Relaxed structures: La4RhPd

Films of La4RhPd with (101) faces were cut to different thicknesses. Each has the bulk's composition, and bare surfaces. The in-plane lattice was held at the bulk's, and all atoms relaxed.

The (101) surface of La4RhPd (P4/mcc), 4.7 Å film, relaxed in r2SCAN:
12
Lattice="7.2092 0 0 0 9.8078 0 0 0 16.0985" pbc="T T F"
La 5.839 3.646 6.339
La 2.304 8.501 6.378
Pd 3.712 1.893 7.172
La 5.861 9.443 7.224
La 2.059 4.619 7.286
Rh 0.307 6.995 7.268
Rh 6.902 4.068 8.831
La 5.15 6.443 8.813
La 1.349 1.619 8.874
Pd 3.497 9.169 8.926
La 4.905 2.561 9.721
La 1.37 7.417 9.759

The (101) surface of La4RhPd (P4/mcc), 4.7 Å film, relaxed in PBEsol:
12
Lattice="7.1551 0 0 0 9.5311 0 0 0 16.0985" pbc="T T F"
La 5.876 3.579 6.366
La 2.297 8.296 6.417
Pd 3.717 1.822 7.166
La 5.832 9.164 7.233
La 2.137 4.479 7.276
Rh 0.296 6.717 7.287
Rh 6.859 4.033 8.811
La 5.018 6.272 8.822
La 1.323 1.586 8.866
Pd 3.438 8.928 8.932
La 4.858 2.454 9.682
La 1.279 7.171 9.733

The (101) surface of La4RhPd (P4/mcc), 7.1 Å film, relaxed in r2SCAN:
18
Lattice="7.2092 0 0 0 9.8078 0 0 0 18.4612" pbc="T T F"
La 2.099 8.466 6.344
La 6.045 4.112 6.732
La 5.605 9.405 6.921
Pd 3.764 1.911 6.987
Rh 0.334 6.9 7.139
La 2.327 4.593 7.243
La 1.211 1.507 8.667
La 4.914 6.75 8.854
Rh 0.171 4.462 9.231
Pd 3.396 9.366 9.231
La 4.914 2.174 9.607
La 1.211 7.417 9.794
La 2.327 4.331 11.218
Rh 0.334 2.024 11.322
Pd 3.764 7.013 11.474
La 5.605 9.327 11.541
La 6.045 4.812 11.729
La 2.099 0.458 12.117

The (101) surface of La4RhPd (P4/mcc), 7.1 Å film, relaxed in PBEsol:
18
Lattice="7.1551 0 0 0 9.5311 0 0 0 18.4612" pbc="T T F"
La 2.164 8.234 6.467
La 5.998 3.972 6.705
Pd 3.707 1.693 7.013
La 5.664 9.069 6.992
Rh 0.327 6.574 7.185
La 2.311 4.423 7.279
La 1.132 1.472 8.669
La 4.829 6.475 8.901
Rh 0.114 4.336 9.231
Pd 3.366 9.102 9.231
La 4.829 2.197 9.561
La 1.132 7.2 9.792
La 2.311 4.249 11.182
Rh 0.327 2.098 11.276
Pd 3.707 6.979 11.448
La 5.664 9.135 11.469
La 5.998 4.7 11.757
La 2.164 0.438 11.995

The (101) surface of La4RhPd (P4/mcc), 9.5 Å film, relaxed in r2SCAN:
24
Lattice="7.2092 0 0 0 9.8078 0 0 0 20.824" pbc="T T F"
La 5.855 3.78 6.242
La 2.215 8.564 6.195
Pd 3.722 1.974 6.942
Rh 0.319 7.137 6.974
La 5.757 9.57 6.969
La 2.058 4.697 7.088
Rh 7.168 4.121 8.716
La 5.196 6.398 8.74
La 1.347 1.544 8.757
Pd 3.625 9.17 8.831
La 5.045 2.482 9.624
La 1.476 7.372 9.646
La 2.165 4.303 11.2
La 5.733 9.222 11.178
Pd 3.584 7.424 11.993
La 2.013 0.387 12.084
Rh 0.041 2.665 12.108
La 5.863 5.242 12.067
La 5.151 2.089 13.736
Pd 3.487 4.812 13.882
La 1.452 7.023 13.855
Rh 6.89 9.457 13.85
La 1.354 3.006 14.582
La 4.994 8.03 14.629

The (101) surface of La4RhPd (P4/mcc), 9.5 Å film, relaxed in PBEsol:
24
Lattice="7.1551 0 0 0 9.5311 0 0 0 20.824" pbc="T T F"
La 5.835 3.714 6.398
La 2.16 8.33 6.359
Pd 3.675 1.837 7.044
La 5.696 9.225 7.05
Rh 0.254 6.786 7.101
La 2.088 4.514 7.157
La 1.265 1.499 8.845
Rh 7.089 4.067 8.842
La 5.003 6.227 8.852
Pd 3.532 8.927 8.957
La 4.929 2.384 9.656
La 1.344 7.101 9.687
La 5.811 9.024 11.137
La 2.226 4.21 11.168
Pd 3.623 7.198 11.867
La 2.152 0.367 11.972
Rh 0.066 2.527 11.982
La 5.89 5.095 11.979
La 5.067 2.08 13.667
Rh 6.901 9.339 13.723
Pd 3.48 4.757 13.78
La 1.459 6.9 13.774
La 1.32 2.881 14.426
La 4.995 7.796 14.465
